Relaxed structures: AgGaO2

In AgGaO2, every Ga atom was replaced by Al, Sc or In. Each began in the structure of AgGaO2, and the atoms and the lattice relaxed within its symmetry.

AgAlO2 (P3m1), relaxed in LDA:
{"group": "P3m1", "cell": {"a": 3.004, "c": 6.056}, "sites": [["Ag", "1b", "1/3", "2/3", 0.9706], ["Al", "1a", 0, 0, 0.4805], ["O", "1a", 0, 0, 0.2064], ["O", "1b", "1/3", "2/3", 0.5819]]}

AgInO2 (P3m1), unstable to distortion according to a learned potential, relaxed in LDA:
{"group": "P3m1", "cell": {"a": 3.464, "c": 5.934}, "sites": [["Ag", "1b", "1/3", "2/3", 0.9963], ["In", "1a", 0, 0, 0.4888], ["O", "1a", 0, 0, 0.1514], ["O", "1b", "1/3", "2/3", 0.6029]]}

AgAlO2 (P3m1), held on the lattice of AgGaO2, relaxed in LDA:
{"group": "P3m1", "cell": {"a": 3.09, "c": 6.114}, "sites": [["Ag", "1b", "1/3", "2/3", 0.9783], ["Al", "1a", 0, 0, 0.4799], ["O", "1a", 0, 0, 0.2058], ["O", "1b", "1/3", "2/3", 0.5755]]}
